Tetragonal Ta4Ir5P5 from first principles

This crystal was built from Ta4Ir5Sb5 (I-4) by replacing Sb by P.

VASP relaxed the cell in HSE06, with PBE PAW potentials (P, Ta_pv, Ir), a 450 eV cutoff, Gaussian smearing of 0.02 eV, 25% exact exchange screened at 0.2 1/Å, and energies, forces and stresses corrected to twice the k-points along each axis by r2SCAN's change. That geometry also served for TASK (VASP). A copy was also relaxed with r2SCAN (VASP).

Computing times, on virtual CPUs of a shared Intel Xeon server
Method | k-points | One run
HSE06 (VASP) | 3×3×3 | 13 min on 16 CPUs
r2SCAN (VASP) | 5×5×5 | 5.1 min on 2 CPUs
TASK (VASP) | 5×5×5 | 6.3 min on 1 CPU
mBJ (VASP) | 5×5×5 | 21 min on 2 CPUs
One run is the wall time to compute the 14-atom cell from scratch, at fixed geometry with those k-points, plus any analysis of its bands, orbitals and charges, which differs between methods. Semilocal runs correct the energies, forces and stresses of HSE06 (VASP) for a coarse k-mesh, and a single run's time leaves them out.

Spin-orbit coupling is left out of the properties listed below, though the crystal holds Ir. The formation energy's elemental references include orthorhombic P. TASK is a meta-GGA for band gaps, whose exchange depends strongly on the kinetic energy density, with LDA correlation. The HSE06 k-mesh is coarse, which can put its gap about 0.05 eV off.

The crystal is tetragonal (I-4). Its primitive cell in extended XYZ format, in Å:
14
Lattice="-4.5851 4.5851 2.9393 4.5851 -4.5851 2.9393 4.5851 4.5851 -2.9393" pbc="T T T"
P 0 4.585 1.47
P 1.928 0.889 1.481
P -0.889 1.928 4.398
P 2.657 3.696 -1.459
P 5.474 2.657 1.459
Ta 1.839 0.904 4.414
Ta -0.904 1.839 1.465
Ta 2.746 3.681 1.474
Ta 5.489 2.746 -1.474
Ir 0 0 0
Ir 1.927 5.552 0.052
Ir 3.618 1.927 -0.052
Ir 2.659 -0.967 2.992
Ir 0.967 2.659 2.887

Method | Band gap (eV) | Formation energy (eV/atom) | Volume per atom (Å³) | Harmonic-mean electron mass (m_e)
HSE06 | 1.68 | −0.679 | 17.65 | n/a
r2SCAN | 1.10 | −0.593 | 17.90 | 0.367
TASK | 1.42 | n/a | n/a | n/a

In HSE06 the gap is indirect; the conduction edge is mainly P s and Ir s. The machine-learned potential MACE-MPA-0+D3(BJ) has no result, as it relaxes the crystal to another structure.